Relaxed structures: Au3InAl

Films of Au3InAl were cut with (001), (010) or (100) faces. Each has the bulk's composition, and bare surfaces. Indices refer to the conventional cell of the ordered crystal (P21/m). The in-plane lattice was held at the bulk's, and all atoms relaxed.

The (001) surface of Au3InAl (P21/m), 16.1 Å film, relaxed in r2SCAN (VASP):
20
Lattice="5.4385 0 0 0 4.3193 0 0 0 27.8233" pbc="T T F"
In 2.405 1.08 6.608
Au 0.73 3.239 6.687
Au 4.747 1.08 8.008
Al 0.431 3.239 9.145
Au 3.19 3.239 9.463
Au 1.451 1.08 10.186
Al 4.165 1.08 10.641
Au 5.346 3.239 11.704
In 2.518 3.239 12.587
Au 4.166 1.08 13.273
Au 0.499 3.239 14.55
In 2.147 1.08 15.236
Au 4.757 1.08 16.119
Al 0.5 3.239 17.183
Au 3.214 3.239 17.638
Au 1.475 1.08 18.361
Al 4.234 1.08 18.679
Au 5.356 3.239 19.816
Au 3.934 1.08 21.136
In 2.26 3.239 21.215

The (001) surface of Au3InAl (P21/m), 16.1 Å film, relaxed in PBEsol (VASP):
20
Lattice="5.4229 0 0 0 4.2645 0 0 0 27.8233" pbc="T T F"
Au 0.638 3.198 6.705
In 2.324 1.066 6.766
Au 4.712 1.066 8.045
Al 0.444 3.198 9.165
Au 3.17 3.198 9.439
Au 1.442 1.066 10.255
Al 4.123 1.066 10.678
Au 5.325 3.198 11.704
In 2.512 3.198 12.606
Au 4.196 1.066 13.301
Au 0.455 3.198 14.522
In 2.139 1.066 15.218
Au 4.749 1.066 16.119
Al 0.528 3.198 17.145
Au 3.209 3.198 17.569
Au 1.481 1.066 18.384
Al 4.207 1.066 18.659
Au 5.362 3.198 19.778
Au 4.013 1.066 21.119
In 2.327 3.198 21.058

The (100) surface of Au3InAl (P21/m), 10.8 Å film, relaxed in r2SCAN (VASP):
20
Lattice="4.3193 0 0 0 8.0863 0 0 0 23.4973" pbc="T T F"
In 3.239 3.304 6.455
Au 1.08 4.461 7.749
Au 3.239 0.823 7.762
Al 1.08 1.975 8.521
Au 1.08 7.35 8.568
Au 3.239 5.708 9.235
Au 3.239 2.779 10.075
Al 3.239 8.059 10.367
In 1.08 4.615 10.64
Au 1.08 1.197 11.174
Au 3.239 6.365 12.324
In 3.239 2.946 12.857
Al 1.08 7.589 13.13
Au 1.08 4.783 13.422
Au 1.08 1.854 14.262
Au 3.239 0.212 14.929
Al 3.239 5.586 14.976
Au 3.239 3.101 15.748
Au 1.08 6.739 15.735
In 1.08 4.258 17.043

The (100) surface of Au3InAl (P21/m), 10.8 Å film, relaxed in PBEsol (VASP):
20
Lattice="4.2645 0 0 0 8.0311 0 0 0 23.4973" pbc="T T F"
In 3.198 3.304 6.527
Au 3.198 0.825 7.787
Au 1.066 4.514 7.763
Al 1.066 2.024 8.534
Au 1.066 7.347 8.67
Au 3.198 5.68 9.206
Au 3.198 2.828 10.029
Al 3.198 8.017 10.409
In 1.066 4.662 10.686
Au 1.066 1.276 11.201
Au 3.198 6.234 12.296
In 3.198 2.848 12.811
Al 1.066 7.524 13.088
Au 1.066 4.682 13.468
Au 1.066 1.83 14.291
Au 3.198 0.163 14.827
Al 3.198 5.486 14.963
Au 3.198 2.996 15.734
Au 1.066 6.685 15.71
In 1.066 4.206 16.97
